Relaxed structures: Ta2NbN3

In Ta2NbN3, every Nb atom was replaced by V, Ru, Hf or W. Each began in the structure of Ta2NbN3, and the atoms and the lattice relaxed within its symmetry.

Ta2VN3 (P-6), relaxed in LDA (Quantum ESPRESSO):
{"group": "P-6", "cell": {"a": 5.048, "c": 2.796}, "sites": [["N", "3j", 0.4021, 0.0093, 0], ["Ta", "1a", 0, 0, 0], ["Ta", "1d", "1/3", "2/3", 0.5], ["V", "1f", "2/3", "1/3", 0.5]]}

Ta2RuN3 (P-6), unstable to distortion according to a learned potential, relaxed in LDA (Quantum ESPRESSO):
{"group": "P-6", "cell": {"a": 5.074, "c": 2.92}, "sites": [["N", "3j", 0.0063, 0.3934, 0], ["Ru", "1f", "2/3", "1/3", 0.5], ["Ta", "1a", 0, 0, 0], ["Ta", "1d", "1/3", "2/3", 0.5]]}

Ta2HfN3 (P-6), held on the lattice of Ta2NbN3, relaxed in LDA (Quantum ESPRESSO):
{"group": "P-6", "cell": {"a": 5.158, "c": 2.875}, "sites": [["Hf", "1f", "2/3", "1/3", 0.5], ["N", "3j", 0.0077, 0.3938, 0], ["Ta", "1a", 0, 0, 0], ["Ta", "1d", "1/3", "2/3", 0.5]]}
